Computed properties of AuSi2N3 (Cmc21)

This crystal was derived from CuSi2N3 (Cmc21) by replacing Cu by Au.

Method
VASP relaxed the cell in PBEsol, with PBE PAW potentials (N, Si, Au), a 520 eV cutoff, Gaussian smearing of 0.02 eV. That geometry also served for the hybrid HSEsol (VASP) and r2SCAN (VASP). A copy was also relaxed with the machine-learned potential PET-OMat-S.

Computing times, on virtual CPUs of a shared Intel Xeon server
Method | k-points | One run
PBEsol (VASP) | 6×6×5 | 94 s on 1 CPU
r2SCAN (VASP) | 6×6×5 | 7 min on 2 CPUs
HSEsol (VASP) | 3×3×3 | 2.6 min on 4 CPUs
PET-OMat-S | n/a | under 1 s on 1 CPU
One run is the wall time to compute the 12-atom cell from scratch, at fixed geometry with those k-points, plus any analysis of its bands, orbitals and charges, which differs between methods.

Properties
Band gap (eV): PBEsol gives 1.81, HSEsol gives 3.00, r2SCAN gives 2.14
Formation energy (eV/atom): PBEsol gives −0.665, PET-OMat-S gives −0.573
Volume per atom (Å³): PBEsol gives 11.15, PET-OMat-S gives 11.40
Mean static permittivity: PBEsol gives 11.7
Bulk modulus (GPa): PBEsol gives 162, PET-OMat-S gives 167
Harmonic-mean electron mass (m_e): PBEsol gives 1.294, r2SCAN gives 1.293
Long-wavelength refractive index: PBEsol gives 2.57

In PBEsol the gap is nearly direct; the valence edge is mainly Au d and N p; the conduction edge is mainly Au d, N s and N p.

Stability
At 0 K, PBEsol finds no imaginary vibration at the zone centre.

Structure
data_AuSi2N3
_symmetry_space_group_name_H-M 'Cmc21'
_symmetry_Int_Tables_number 36
_cell_length_a 9.53
_cell_length_b 5.579
_cell_length_c 5.036
_cell_angle_alpha 90
_cell_angle_beta 90
_cell_angle_gamma 90
loop_
_atom_site_label
_atom_site_fract_x
_atom_site_fract_y
_atom_site_fract_z
N1 0.28 0.3712 0.1839
N2 0 0.2017 0.0875
Si1 0.1781 0.1443 0.0261
Au1 0 0.4438 0.4045

Si has 4 N at 1.75 to 1.78 Å.